Relaxed structures: BaNb5O8

One point defect at a time was put into BaNb5O8: Nb vacancy (4-fold site); Ar interstitial. The perfect cell has 28 atoms. Its lattice was held, and the atoms relaxed.

A neutral Nb vacancy (4-fold site) in BaNb5O8 (P4/m), 28-atom cell, relaxed in r2SCAN:
{"group": "I4/m", "cell": {"a": 9.37, "c": 8.235}, "sites": [["Ba", "4c", 0, 0.5, 0], ["Nb", "2b", 0, 0, 0.5], ["Nb", "16i", 0.101, 0.8015, 0.2401], ["O", "8h", 0.093, 0.7969, 0.5], ["O", "8h", 0.0941, 0.7951, 0], ["O", "16i", 0.0973, 0.3011, 0.2438]]}

A neutral Nb vacancy (4-fold site) in BaNb5O8 (P4/m), 28-atom cell, relaxed in PBEsol:
{"group": "I4/m", "cell": {"a": 9.302, "c": 8.196}, "sites": [["Ba", "4c", 0, 0.5, 0], ["Nb", "2b", 0, 0, 0.5], ["Nb", "16i", 0.1023, 0.7999, 0.2404], ["O", "8h", 0.0942, 0.7966, 0.5], ["O", "8h", 0.0957, 0.7947, 0], ["O", "16i", 0.0956, 0.3019, 0.244]]}

A neutral Ar interstitial in BaNb5O8 (P4/m), 28-atom cell, relaxed in r2SCAN:
29
Lattice="6.6255 0 4.1175 0 6.6255 4.1175 0 -6.6255 4.1175" pbc="T T T"
O 0.699 -2.009 1.884
O 1.949 0.683 2.04
O 1.316 -3.859 4.047
O 2.694 -1.315 4.046
Ba 0.301 -0.78 4.046
O 3.958 1.337 4.046
O 1.453 2.748 4.046
O 5.939 2.106 5.755
Nb 3.939 -5.206 6.106
Nb 1.411 -3.95 6.103
Nb 5.211 -2.657 6.085
O 4.653 -0.621 6.147
O 1.948 0.683 6.052
Nb 3.939 1.419 6.105
Nb 1.411 2.676 6.108
Nb 5.211 3.968 6.125
Nb 2.725 5.278 6.054
O 0.699 -2.009 6.209
Nb 2.725 -1.348 6.156
Nb 3.358 -3.299 8.164
O 5.235 -2.539 8.164
O 2.613 -1.308 8.164
O 3.593 1.323 8.164
Ar 5.989 1.62 8.165
Nb 3.303 3.35 8.164
O 5.255 4.145 8.164
O 4.653 -0.621 10.181
O 5.939 2.107 10.574
Ba 6.604 0.059 12.282

A neutral Ar interstitial in BaNb5O8 (P4/m), 28-atom cell, relaxed in PBEsol:
29
Lattice="6.5773 0 4.0982 0 6.5773 4.0982 0 -6.5773 4.0982" pbc="T T T"
O 0.698 -1.972 1.87
O 1.922 0.68 2.036
O 1.297 -3.816 4.028
O 2.684 -1.295 4.028
Ba 0.304 -0.765 4.028
O 3.924 1.316 4.028
O 1.427 2.734 4.028
O 5.896 2.066 5.714
O 1.922 0.68 6.019
Nb 2.707 5.254 6.028
Nb 3.912 -5.187 6.073
Nb 1.381 -3.919 6.073
Nb 5.195 -2.639 6.057
Nb 2.707 -1.323 6.125
O 4.642 -0.622 6.124
Nb 3.913 1.39 6.081
Nb 1.381 2.659 6.081
Nb 5.195 3.938 6.097
O 0.698 -1.972 6.185
Nb 3.334 -3.279 8.126
O 5.208 -2.528 8.126
O 2.602 -1.294 8.126
O 3.536 1.297 8.126
Ar 5.918 1.615 8.125
Nb 3.283 3.324 8.126
O 5.223 4.125 8.126
O 4.642 -0.622 10.127
O 5.896 2.066 10.537
Ba 6.558 0.055 12.224
